Relaxed structures: MgIn2

In MgIn2, every In atom was replaced by Ga, Ag or Sn. Each began in the structure of MgIn2, and the atoms and the lattice relaxed within its symmetry.

MgIn2 (C2/c), relaxed in N12 (VASP):
{"group": "C2/c", "cell": {"a": 9.468, "b": 5.543, "c": 6.947, "beta": 129.07}, "sites": [["In", "8f", 0.1677, 0.3885, 0.7506], ["Mg", "4e", 0, 0.1117, 0.25]]}

MgGa2 (C2/c), relaxed in PBEsol (our DFT code):
{"group": "C2/c", "cell": {"a": 8.726, "b": 5.069, "c": 6.542, "beta": 130.63}, "sites": [["Ga", "8f", 0.1623, 0.3792, 0.75], ["Mg", "4e", 0, 0.1212, 0.25]]}

MgAg2 (C2/c), relaxed in PBEsol (our DFT code):
{"group": "C2/c", "cell": {"a": 8.54, "b": 5.056, "c": 5.847, "beta": 125.1}, "sites": [["Ag", "8f", 0.1679, 0.4034, 0.7552], ["Mg", "4e", 0, 0.1069, 0.25]]}

MgAg2 (C2/c), relaxed in N12 (VASP):
{"group": "C2/c", "cell": {"a": 8.583, "b": 5.081, "c": 5.873, "beta": 124.92}, "sites": [["Ag", "8f", 0.1677, 0.4036, 0.7541], ["Mg", "4e", 0, 0.1047, 0.25]]}

MgAg2 (C2/c), relaxed in r2SCAN (our DFT code):
{"group": "C2/c", "cell": {"a": 8.588, "b": 5.115, "c": 5.912, "beta": 125.29}, "sites": [["Ag", "8f", 0.1681, 0.4013, 0.7545], ["Mg", "4e", 0, 0.1081, 0.25]]}

MgSn2 (C2/c), unstable to distortion according to a learned potential, relaxed in PBEsol (our DFT code):
{"group": "C2/c", "cell": {"a": 9.364, "b": 5.851, "c": 7.052, "beta": 130.61}, "sites": [["Mg", "4e", 0, 0.1229, 0.25], ["Sn", "8f", 0.1678, 0.3736, 0.749]]}

MgSn2 (C2/c), unstable to distortion according to a learned potential, relaxed in N12 (VASP):
{"group": "C2/c", "cell": {"a": 9.343, "b": 5.771, "c": 7.024, "beta": 130.55}, "sites": [["Mg", "4e", 0, 0.1223, 0.25], ["Sn", "8f", 0.1679, 0.3749, 0.7491]]}

MgSn2 (C2/c), held on the lattice of MgIn2, relaxed in PBEsol (our DFT code):
{"group": "C2/c", "cell": {"a": 9.512, "b": 5.521, "c": 7.037, "beta": 129.72}, "sites": [["Mg", "4e", 0, 0.1201, 0.25], ["Sn", "8f", 0.1657, 0.3769, 0.7494]]}

MgSn2 (C2/c), held on the lattice of MgIn2, relaxed in N12 (VASP):
{"group": "C2/c", "cell": {"a": 9.467, "b": 5.543, "c": 6.946, "beta": 129.05}, "sites": [["Mg", "4e", 0, 0.1161, 0.25], ["Sn", "8f", 0.1663, 0.3808, 0.7494]]}
